Crystal record: Mn4GaAlP4 (C2/m)

This crystal was derived from Mn4GaAlB4 (C2/m; itself made from Mn2AlB2 by substitution) by replacing B by P.

How was it computed?
VASP relaxed the cell in PBE, with PBE PAW potentials (Al, P, Mn_pv, Ga_d), a 520 eV cutoff, Gaussian smearing of 0.1 eV. That geometry also served for r2SCAN (VASP). A copy was also relaxed with the machine-learned potential SevenNet-0.

Computing times, on virtual CPUs of a shared server
Method | k-points | One run
PBE (VASP) | 8×8×6 | 3 min on 12 CPUs
r2SCAN (VASP) | 8×8×6 | 5.8 min on 16 CPUs
SevenNet-0 | n/a | under 1 s on 1 CPU
One run is the wall time to compute the 10-atom cell from scratch, at fixed geometry with those k-points, plus any analysis of its bands, orbitals and charges, which differs between methods.

An atom moved by 0.9 Å as the cell relaxed, so its bonds may not be those that it was built with. The cell's proportions changed by 86% as it relaxed. A machine-learned potential finds that this structure, once disturbed, distorts and gains at least 119 meV per atom. The formation energy's elemental references include antiferromagnetic fcc Mn and orthorhombic P. The spins were started parallel, and another order may lie lower.

Where are the atoms?
The crystal is monoclinic (C2/m). Its primitive cell in fractional coordinates:
a, b, c = 4.822, 4.822, 6.321 Å; α, β, γ = 75.21°, 75.21°, 70.5°
P 0.8384 0.8384 0.6632
P 0.6708 0.6708 0.3353
P 0.3292 0.3292 0.6647
P 0.1616 0.1616 0.3368
Al 0 0 0
Mn 0.3416 0.8359 0.6444
Mn 0.6584 0.1641 0.3556
Mn 0.8359 0.3416 0.6444
Mn 0.1641 0.6584 0.3556
Ga 0.5 0.5 0

What is known of its stability?
At 0 K, SevenNet-0 finds no imaginary vibration in a supercell of 80 atoms.

What does the calculation predict?
Property | Method and value
Formation energy (eV/atom) | PBE gives −0.229, SevenNet-0 gives −0.554
Spin moment per atom (μB) | PBE gives 0.21, r2SCAN gives 0.76
Volume per atom (Å³) | PBE gives 13.16, SevenNet-0 gives 12.57
Bulk modulus (GPa) | SevenNet-0 gives 239

It has no band gap in PBE, and the states at the Fermi level are mainly Mn d.